Orthorhombic ScTaNb2Mn2 from first principles

The starting structure is that of HfW2 (Fd-3m), with W replaced by equal parts of Nb and Mn and Hf replaced by equal parts of Sc and Ta in one ordered arrangement.

Structure relaxed by PBEsol in the program GPAW. Relaxed separately: the machine-learned potential SevenNet-0.

Computing times, on virtual CPUs of a shared server
Method | k-points | One run
PBEsol (GPAW) | 10×10×10 | 2.1 min on 6 CPUs
r2SCAN (VASP) | 10×10×10 | not given
SevenNet-0 | n/a | under 1 s on 1 CPU
One run is the wall time to compute the 6-atom cell from scratch, at fixed geometry with those k-points, plus any analysis of its bands, orbitals and charges, which differs between methods.

The density of states is a broadened average over interpolated bands, and can be 20% or more from the value at the Fermi level itself. The properties listed below are for a state with no moment on Mn. The formation energy's elemental references include antiferromagnetic fcc Mn. The k-mesh alone can make changes of about 3% in the density of states, so its trend here is hardly resolved.

Property | PBEsol | SevenNet-0
Formation energy (eV/atom) | −0.032 | 0.041
Volume per atom (Å³) | 15.88 | 16.67
Density of states at E_F (states/eV per atom) | 0.72 | n/a

It has no band gap in PBEsol.

At 0 K, SevenNet-0 finds it unstable, with imaginary vibration at the zone centre (down to 41i cm⁻¹).

The crystal is orthorhombic (Imm2). Its primitive cell in JSON:
{"lattice_angstrom": [[2.5477, -2.6916, 3.4733], [-2.5477, 2.6916, 3.4733], [-2.5477, -2.6916, -3.4733]], "species": ["Sc", "Mn", "Mn", "Nb", "Nb", "Ta"], "fractional": [[0.0075, 0.0075, 0.0], [0.3774, 0.6287, 0.2513], [0.3774, 0.1262, 0.7487], [0.3743, 0.6246, 0.7498], [0.8748, 0.6246, 0.2502], [0.7384, 0.2384, 0.5]]}